Relaxed structures: Sr3CrN3

Films of Sr3CrN3 with (0001) faces were cut to different thicknesses. Each has the bulk's composition, and bare surfaces. Indices refer to the conventional cell of the ordered crystal (P63/m). The in-plane lattice was held at the bulk's, and all atoms relaxed.

Sr3CrN3 (P63/m), relaxed in r2SCAN (VASP):
{"group": "P6_3/m", "cell": {"a": 7.789, "c": 5.225}, "sites": [["Cr", "2c", "1/3", "2/3", 0.25], ["N", "6h", 0.1207, 0.4366, 0.25], ["Sr", "6h", 0.0834, 0.3569, 0.75]]}

Sr3CrN3 (P63/m), relaxed in PBEsol (Quantum ESPRESSO):
{"group": "P6_3/m", "cell": {"a": 7.686, "c": 5.177}, "sites": [["Cr", "2c", "1/3", "2/3", 0.25], ["N", "6h", 0.1198, 0.4354, 0.25], ["Sr", "6h", 0.0857, 0.358, 0.75]]}

The (0001) surface of Sr3CrN3 (P63/m), 5.2 Å film, relaxed in r2SCAN (VASP):
14
Lattice="7.7896 0 0 -3.8948 6.746 0 0 0 15.5941" pbc="T T F"
Sr -0.775 2.344 6.512
Sr 2.252 4.903 6.512
Sr -1.477 6.245 6.512
N 4.843 0.799 6.594
N 2.165 2.152 6.594
N 4.676 3.795 6.594
Cr 3.895 2.249 6.661
Cr 0 4.497 8.933
N -0.781 2.951 9
N 1.73 4.594 9
N -0.949 5.947 9
Sr 5.372 0.501 9.082
Sr 1.643 1.843 9.082
Sr 4.669 4.402 9.082

The (0001) surface of Sr3CrN3 (P63/m), 5.2 Å film, relaxed in PBEsol (Quantum ESPRESSO):
14
Lattice="7.6863 0 0 -3.8431 6.6565 0 0 0 15.5941" pbc="T T F"
Sr -0.741 2.316 6.52
Sr 2.208 4.857 6.52
Sr -1.467 6.14 6.52
N 4.784 0.784 6.605
N 2.13 2.122 6.605
N 4.616 3.751 6.605
Cr 3.843 2.219 6.692
Cr 0 4.438 8.902
N -0.773 2.906 8.989
N 1.713 4.535 8.989
N -0.94 5.873 8.989
Sr 5.31 0.516 9.074
Sr 1.635 1.8 9.074
Sr 4.584 4.34 9.074

The (0001) surface of Sr3CrN3 (P63/m), 7.8 Å film, relaxed in r2SCAN (VASP):
21
Lattice="7.7896 0 0 -3.8948 6.746 0 0 0 18.1883" pbc="T T F"
N 4.829 0.779 6.529
N 2.155 2.174 6.529
Cr 3.895 2.249 6.51
Sr -0.756 2.333 6.516
N 4.7 3.792 6.529
Sr 2.252 4.925 6.516
Sr -1.496 6.234 6.516
Sr 5.249 0.584 9.094
Sr 1.775 1.908 9.094
N -0.719 2.925 9.094
Sr 4.659 4.254 9.094
Cr 0 4.497 9.094
N 1.721 4.661 9.094
N -1.002 5.906 9.094
N 4.829 0.779 11.659
N 2.155 2.174 11.659
Cr 3.895 2.249 11.678
Sr -0.756 2.333 11.672
N 4.7 3.792 11.659
Sr 2.252 4.925 11.672
Sr -1.496 6.234 11.672

The (0001) surface of Sr3CrN3 (P63/m), 7.8 Å film, relaxed in PBEsol (Quantum ESPRESSO):
21
Lattice="7.6863 0 0 -3.8431 6.6565 0 0 0 18.1883" pbc="T T F"
N 4.767 0.763 6.549
N 2.121 2.147 6.549
Cr 3.843 2.219 6.54
N 4.642 3.747 6.549
Sr -0.723 2.305 6.55
Sr 2.209 4.878 6.55
Sr -1.485 6.13 6.55
Sr 5.185 0.594 9.094
Sr 1.765 1.87 9.094
N -0.717 2.879 9.094
Sr 4.58 4.193 9.094
Cr 0 4.438 9.094
N 1.708 4.596 9.094
N -0.991 5.838 9.094
N 4.767 0.763 11.639
N 2.121 2.147 11.639
Cr 3.843 2.219 11.648
Sr -0.723 2.305 11.638
N 4.642 3.747 11.639
Sr 2.209 4.878 11.638
Sr -1.485 6.13 11.638

The (0001) surface of Sr3CrN3 (P63/m), 10.4 Å film, relaxed in r2SCAN (VASP):
28
Lattice="7.7896 0 0 -3.8948 6.746 0 0 0 20.7824" pbc="T T F"
N 4.819 0.777 6.54
N 2.159 2.184 6.54
Sr -0.752 2.317 6.493
N 4.707 3.784 6.54
Sr 2.264 4.937 6.493
Sr -1.513 6.239 6.493
Cr 3.895 2.249 6.552
Cr 0 4.497 9.01
Sr 5.293 0.573 9.08
Sr 1.744 1.876 9.08
N -0.733 2.933 9.059
Sr 4.647 4.298 9.08
N 1.721 4.645 9.059
N -0.989 5.914 9.059
N 4.884 0.832 11.724
N 2.173 2.101 11.724
Sr -0.752 2.448 11.702
N 4.627 3.813 11.724
Sr 2.15 4.87 11.702
Sr -1.398 6.173 11.702
Cr 3.895 2.249 11.772
N -0.812 2.962 14.242
Cr 0 4.497 14.231
N 1.736 4.562 14.242
N -0.924 5.969 14.242
Sr 5.408 0.507 14.289
Sr 1.63 1.809 14.289
Sr 4.647 4.429 14.289

The (0001) surface of Sr3CrN3 (P63/m), 10.4 Å film, relaxed in PBEsol (Quantum ESPRESSO):
28
Lattice="7.6863 0 0 -3.8431 6.6565 0 0 0 20.7824" pbc="T T F"
Sr -0.719 2.294 6.531
Sr 2.216 4.886 6.531
Sr -1.496 6.132 6.531
N 4.761 0.764 6.574
N 2.124 2.151 6.574
Cr 3.843 2.219 6.602
N 4.644 3.741 6.574
Cr 0 4.438 9.023
Sr 5.228 0.582 9.096
Sr 1.733 1.837 9.096
N -0.729 2.888 9.068
Sr 4.568 4.237 9.096
N 1.707 4.581 9.068
N -0.978 5.844 9.068
N 4.821 0.813 11.714
N 2.137 2.075 11.714
Sr -0.725 2.42 11.686
N 4.572 3.769 11.714
Sr 2.11 4.819 11.686
Sr -1.385 6.074 11.686
Cr 3.843 2.219 11.76
N -0.801 2.915 14.209
Cr 0 4.438 14.181
N 1.719 4.506 14.209
N -0.918 5.892 14.209
Sr 5.339 0.524 14.251
Sr 1.627 1.77 14.251
Sr 4.563 4.362 14.251

The (0001) surface of Sr3CrN3 (P63/m), 13.0 Å film, relaxed in r2SCAN (VASP):
35
Lattice="7.7896 0 0 -3.8948 6.746 0 0 0 23.3765" pbc="T T F"
N 4.826 0.781 6.529
N 2.158 2.176 6.529
Cr 3.895 2.249 6.532
Sr -0.754 2.329 6.476
N 4.7 3.789 6.529
Sr 2.255 4.928 6.476
Sr -1.5 6.234 6.476
Cr 0 4.497 9.044
Sr 5.294 0.573 9.061
Sr 1.744 1.875 9.061
N -0.733 2.932 9.063
Sr 4.647 4.298 9.061
N 1.722 4.645 9.063
N -0.989 5.915 9.063
N 4.861 0.816 11.688
N 2.171 2.128 11.688
Cr 3.895 2.249 11.688
Sr -0.74 2.416 11.688
N 4.652 3.802 11.688
Sr 2.173 4.897 11.688
Sr -1.433 6.179 11.688
Sr 5.294 0.573 14.315
Sr 1.744 1.875 14.315
N -0.733 2.932 14.314
Sr 4.647 4.298 14.315
Cr 0 4.497 14.332
N 1.722 4.645 14.314
N -0.989 5.915 14.314
N 4.826 0.781 16.847
N 2.158 2.176 16.847
Cr 3.895 2.249 16.844
N 4.7 3.789 16.847
Sr -0.754 2.329 16.901
Sr 2.255 4.928 16.901
Sr -1.5 6.234 16.901

The (0001) surface of Sr3CrN3 (P63/m), 13.0 Å film, relaxed in PBEsol (Quantum ESPRESSO):
35
Lattice="7.6863 0 0 -3.8431 6.6565 0 0 0 23.3765" pbc="T T F"
Sr -0.722 2.303 6.529
Sr 2.209 4.88 6.529
Sr -1.488 6.13 6.529
N 4.765 0.765 6.569
N 2.123 2.148 6.569
Cr 3.843 2.219 6.588
N 4.641 3.744 6.569
Sr 5.228 0.582 9.087
Sr 1.733 1.838 9.087
N -0.728 2.885 9.083
Sr 4.568 4.236 9.087
Cr 0 4.438 9.067
N 1.708 4.583 9.083
N -0.98 5.844 9.083
N 4.802 0.8 11.688
N 2.135 2.098 11.688
Cr 3.843 2.219 11.688
Sr -0.716 2.394 11.688
N 4.593 3.759 11.688
Sr 2.128 4.84 11.688
Sr -1.412 6.08 11.688
Sr 5.228 0.582 14.29
Sr 1.733 1.838 14.29
N -0.728 2.885 14.294
Sr 4.568 4.236 14.29
Cr 0 4.438 14.31
N 1.708 4.583 14.294
N -0.98 5.844 14.294
N 4.765 0.765 16.808
N 2.123 2.148 16.808
Cr 3.843 2.219 16.789
Sr -0.722 2.303 16.848
N 4.641 3.744 16.808
Sr 2.209 4.88 16.848
Sr -1.488 6.13 16.848
